Relaxed structures: YZrCl2

Sheets with different numbers of (0001) layers were taken from layered YZrCl2, stacked as in the bulk. Each sheet stands free in vacuum, and its atoms and in-plane lattice relaxed.

A sheet of YZrCl2 (R3m), 1 layer, relaxed in PBE+D3(BJ):
4
Lattice="3.5354 0 0 -1.7677 3.0617 0 0 0 19.0843" pbc="T T F"
Cl 0 2.041 6.488
Zr 1.768 1.021 8.181
Y 0 0 10.773
Cl 0 2.041 12.59

A sheet of YZrCl2 (R3m), 2 layers, relaxed in PBE+D3(BJ):
8
Lattice="3.5343 0 0 -1.7672 3.0608 0 0 0 28.1866" pbc="T T F"
Cl 0 2.041 6.488
Zr 1.767 1.02 8.182
Y 0 0 10.768
Cl 0 2.041 12.585
Cl 0 0 15.603
Zr 0 2.041 17.283
Y 1.767 1.02 19.875
Cl 0 0 21.691
